Relaxed structures: Hg3Zn3S5Se

In Hg3Zn3S5Se, one Zn atom in 9 (site 3 of 3) was replaced by B, Ga or In. All runs used one cell of 36 atoms, in which the atoms and the lattice relaxed.

Hg3Zn3S5Se (P3m1), relaxed in PBEsol (VASP):
{"group": "P3m1", "cell": {"a": 3.97, "c": 19.993}, "sites": [["Hg", "1b", "1/3", "2/3", 0.3313], ["Hg", "1c", "2/3", "1/3", 0.1543], ["Hg", "1c", "2/3", "1/3", 0.8265], ["S", "1a", 0, 0, 0.8788], ["S", "1b", "1/3", "2/3", 0.2078], ["S", "1b", "1/3", "2/3", 0.5502], ["S", "1c", "2/3", "1/3", 0.0287], ["S", "1c", "2/3", "1/3", 0.7006], ["Se", "1a", 0, 0, 0.3941], ["Zn", "1a", 0, 0, 0.5164], ["Zn", "1a", 0, 0, 0.9945], ["Zn", "1b", "1/3", "2/3", 0.6667]]}

B substituting for Zn (site 3 of 3) in Hg3Zn3S5Se (P3m1), 1 in 9, spin-polarized, relaxed in PBEsol (VASP):
{"group": "P31m", "cell": {"a": 6.843, "c": 19.888}, "sites": [["B", "1a", 0, 0, 0.0072], ["Hg", "3c", 0, 0.3176, 0.848], ["Hg", "3c", 0, 0.3262, 0.1711], ["Hg", "3c", 0, 0.6654, 0.67], ["S", "1a", 0, 0, 0.1049], ["S", "2b", "1/3", "2/3", 0.1205], ["S", "3c", 0, 0.2796, 0.9767], ["S", "3c", 0, 0.3309, 0.2967], ["S", "3c", 0, 0.6543, 0.7948], ["S", "3c", 0, 0.6665, 0.4486], ["Se", "1a", 0, 0, 0.607], ["Se", "2b", "1/3", "2/3", 0.6059], ["Zn", "1a", 0, 0, 0.4846], ["Zn", "2b", "1/3", "2/3", 0.0053], ["Zn", "2b", "1/3", "2/3", 0.4842], ["Zn", "3c", 0, 0.6659, 0.3325]]}

Ga substituting for Zn (site 3 of 3) in Hg3Zn3S5Se (P3m1), 1 in 9, relaxed in PBEsol (VASP):
{"group": "P31m", "cell": {"a": 6.917, "c": 19.974}, "sites": [["Ga", "1a", 0, 0, 0.0041], ["Hg", "3c", 0, 0.334, 0.8425], ["Hg", "3c", 0, 0.3363, 0.1749], ["Hg", "3c", 0, 0.6671, 0.6672], ["S", "1a", 0, 0, 0.1215], ["S", "2b", "1/3", "2/3", 0.1219], ["S", "3c", 0, 0.3331, 0.3003], ["S", "3c", 0, 0.3409, 0.9707], ["S", "3c", 0, 0.6665, 0.4503], ["S", "3c", 0, 0.6676, 0.792], ["Se", "1a", 0, 0, 0.6059], ["Se", "2b", "1/3", "2/3", 0.6062], ["Zn", "1a", 0, 0, 0.4842], ["Zn", "2b", "1/3", "2/3", 0.0062], ["Zn", "2b", "1/3", "2/3", 0.4844], ["Zn", "3c", 0, 0.6667, 0.3344]]}

In substituting for Zn (site 3 of 3) in Hg3Zn3S5Se (P3m1), 1 in 9, relaxed in PBEsol (VASP):
{"group": "P31m", "cell": {"a": 6.958, "c": 19.994}, "sites": [["Hg", "3c", 0, 0.3325, 0.334], ["Hg", "3c", 0, 0.6599, 0.8238], ["Hg", "3c", 0, 0.6616, 0.1599], ["In", "1a", 0, 0, 0.9979], ["S", "1a", 0, 0, 0.8709], ["S", "2b", "1/3", "2/3", 0.8774], ["S", "3c", 0, 0.3286, 0.2092], ["S", "3c", 0, 0.3334, 0.5488], ["S", "3c", 0, 0.6371, 0.0319], ["S", "3c", 0, 0.6659, 0.6982], ["Se", "1a", 0, 0, 0.3942], ["Se", "2b", "1/3", "2/3", 0.3935], ["Zn", "1a", 0, 0, 0.5159], ["Zn", "2b", "1/3", "2/3", 0.5155], ["Zn", "2b", "1/3", "2/3", 0.9933], ["Zn", "3c", 0, 0.3331, 0.6647]]}
